Crystal record: HfTaCSn (Pmm2)

HfTaCSn was built from GeSiCSn (Pmm2; itself made from SiC by substitution) by replacing Si by Pb, then replacing Pb by Ta, then replacing Ge by Hf.

How was it computed?
PBE: plane-wave DFT (GPAW), gave the structure

Computing times, on virtual CPUs of a shared server
Method | k-points | One run
PBE (GPAW) | 12×11×6 | 3.3 min on 2 CPUs
One run is the wall time to compute the 4-atom cell from scratch, at fixed geometry with those k-points, plus any analysis of its bands, orbitals and charges, which differs between methods.

The cell's proportions changed by 45% as it relaxed. A machine-learned potential finds that this structure, once disturbed, distorts and gains at least 665 meV per atom. The density of states is a broadened average over interpolated bands, and can be 20% or more from the value at the Fermi level itself. The formation energy's elemental references include diamond-cubic C. The Fermi velocity is from interpolated bands, which at times puts it 10 to 20% too low.

Where are the atoms?
The crystal is orthorhombic, Pmm2 (No. 25), with a = 3.176 Å, b = 3.212 Å, c = 7.895 Å. Its sites are C 1a (0, 0, 0.015); Ta 1c (1/2, 0, 0.176); Hf 1d (1/2, 1/2, 0.490); Sn 1b (0, 1/2, 0.819).

What does the calculation predict?
Property | PBE
Formation energy (eV/atom) | 0.575
Volume per atom (Å³) | 20.14
Density of states at E_F (states/eV per atom) | 0.68
Mean Fermi velocity (10⁵ m/s) | 3.1

It has no band gap in PBE, and the states at the Fermi level are mainly Hf d and Ta d. The machine-learned potential SevenNet-0 has no result, as it relaxes the parent to another structure.

What is known of its stability?
In PBE it is unstable against its elements.